Magnetic moments of Cr6AgGe4 (R-3m)

The starting structure is that of LiFe6Ge4 (R-3m), with Fe replaced by Cr, and Li replaced by Ag.

Method
VASP relaxed the atoms and the lattice in PBE, with PBE PAW potentials (Cr_pv, Ge_d, Ag), a 520 eV cutoff, Gaussian smearing of 0.1 eV and 6×6×6 k-points along the computed cell's own vectors. The spins are collinear and spin–orbit coupling is left out, so no moment has an orbital part. An atom's moment is the part within a sphere round it, so the atoms' moments needn't add up to the cell's.

Computing times, on virtual CPUs of a shared server
Method | k-points | Work | Runs | Total CPU time
PBE (VASP) | 6×6×6 | 1 cell of 11 atoms, relaxed | 7 | 17 h
A total includes any relaxation, mostly from another method's geometry, and further runs for band edges, spin states, other properties or references, whose cells and meshes can differ.

A machine-learned potential finds that the relaxed structure, once disturbed, distorts and gains about 8 meV per atom or more. The PBE formation energy is against the pure elements, each relaxed by the same method, and has no fitted corrections. In a test on known compounds, such values lay typically 0.05 eV per atom from measured enthalpies, and over 0.18 in one case of ten.

Structure
The crystal is trigonal (R-3m). Its 11-atom cell in fractional coordinates:
a, b, c = 5.178, 5.178, 7.173 Å; α, β, γ = 111.16°, 111.16°, 60°
Cr 0.5958 0.1344 0.3261
Cr 0.4042 0.4042 0.6739
Cr 0.8656 0.4042 0.6739
Cr 0.4042 0.8656 0.6739
Cr 0.1344 0.5958 0.3261
Cr 0.5958 0.5958 0.3261
Ge 0.8728 0.8728 0.6184
Ge 0.6698 0.6698 0.0095
Ge 0.3302 0.3302 0.9905
Ge 0.1272 0.1272 0.3816
Ag 0 0 0

Spin moments in μB, in the same order of atoms:
PBE: 0.00 0.00 0.00 0.00 0.00 0.00 0.00 0.00 0.00 0.00 0.00

Results
Net spin moment of the 11-atom cell: PBE gives 0.00 μB
Formation energy: PBE gives 0.107 eV/atom
Volume: PBE gives 13.76 Å³ per atom

In PBE the state given has no atom with a moment of 0.1 μB or more, and no gap or one of under 0.1 eV. Its spins started with sizes of 3 μB on Cr. The crystal was first relaxed from a start with parallel spins, and two other patterns of signs were then tried at that geometry. Both ended with much the same moments as the first. An order that wasn't tried may lie lower. The relaxation kept the symmetry of the atoms and their starting spins. Any distortions of under 0.02 Å were then averaged out.

As the formation energy is positive, the crystal is unstable against its elements in this method.